Relaxed structures: Sc3ZnO

In Sc3ZnO, a fraction x of the Zn atoms was replaced by Mg. Every composition used one cell of 10 atoms with 2 of these sites, and the atoms and the lattice relaxed.

Sc3ZnO (Pm-3m), relaxed in PBEsol (our DFT code):
{"group": "Pm-3m", "cell": {"a": 4.312}, "sites": [["O", "1b", 0.5, 0.5, 0.5], ["Sc", "3c", 0, 0.5, 0.5], ["Zn", "1a", 0, 0, 0]]}

Sc3ZnO (Pm-3m), relaxed in MS0 (VASP):
{"group": "Pm-3m", "cell": {"a": 4.369}, "sites": [["O", "1b", 0.5, 0.5, 0.5], ["Sc", "3c", 0, 0.5, 0.5], ["Zn", "1a", 0, 0, 0]]}

Sc3ZnO (Pm-3m), relaxed in r2SCAN+D3(BJ) (our DFT code):
{"group": "Pm-3m", "cell": {"a": 4.322}, "sites": [["O", "1b", 0.5, 0.5, 0.5], ["Sc", "3c", 0, 0.5, 0.5], ["Zn", "1a", 0, 0, 0]]}

Sc3ZnO (Pm-3m), relaxed in HSE06 (our DFT code):
{"group": "Pm-3m", "cell": {"a": 4.354}, "sites": [["O", "1b", 0.5, 0.5, 0.5], ["Sc", "3c", 0, 0.5, 0.5], ["Zn", "1a", 0, 0, 0]]}

Sc6MgZnO2 (Fm-3m), relaxed in PBEsol (our DFT code):
{"group": "Fm-3m", "cell": {"a": 8.754}, "sites": [["Mg", "4a", 0, 0, 0], ["O", "8c", 0.25, 0.25, 0.25], ["Sc", "24d", 0, 0.25, 0.25], ["Zn", "4b", 0, 0, 0.5]]}

Sc6MgZnO2 (Fm-3m), relaxed in MS0 (VASP):
{"group": "Fm-3m", "cell": {"a": 8.873}, "sites": [["Mg", "4a", 0, 0, 0], ["O", "8c", 0.25, 0.25, 0.25], ["Sc", "24d", 0, 0.25, 0.25], ["Zn", "4b", 0, 0, 0.5]]}

Sc6MgZnO2 (Fm-3m), relaxed in r2SCAN+D3(BJ) (our DFT code):
{"group": "Fm-3m", "cell": {"a": 8.775}, "sites": [["Mg", "4a", 0, 0, 0], ["O", "8c", 0.25, 0.25, 0.25], ["Sc", "24d", 0, 0.25, 0.25], ["Zn", "4b", 0, 0, 0.5]]}

Sc6MgZnO2 (Fm-3m), relaxed in HSE06 (our DFT code):
{"group": "Fm-3m", "cell": {"a": 8.83}, "sites": [["Mg", "4a", 0, 0, 0], ["O", "8c", 0.25, 0.25, 0.25], ["Sc", "24d", 0, 0.25, 0.25], ["Zn", "4b", 0, 0, 0.5]]}

Sc3MgO (Pm-3m), relaxed in PBEsol (our DFT code):
{"group": "Pm-3m", "cell": {"a": 4.442}, "sites": [["Mg", "1a", 0, 0, 0], ["O", "1b", 0.5, 0.5, 0.5], ["Sc", "3c", 0, 0.5, 0.5]]}

Sc3MgO (Pm-3m), relaxed in MS0 (VASP):
{"group": "Pm-3m", "cell": {"a": 4.5}, "sites": [["Mg", "1a", 0, 0, 0], ["O", "1b", 0.5, 0.5, 0.5], ["Sc", "3c", 0, 0.5, 0.5]]}

Sc3MgO (Pm-3m), relaxed in r2SCAN+D3(BJ) (our DFT code):
{"group": "Pm-3m", "cell": {"a": 4.454}, "sites": [["Mg", "1a", 0, 0, 0], ["O", "1b", 0.5, 0.5, 0.5], ["Sc", "3c", 0, 0.5, 0.5]]}

Sc3MgO (Pm-3m), relaxed in HSE06 (our DFT code):
{"group": "Pm-3m", "cell": {"a": 4.476}, "sites": [["Mg", "1a", 0, 0, 0], ["O", "1b", 0.5, 0.5, 0.5], ["Sc", "3c", 0, 0.5, 0.5]]}
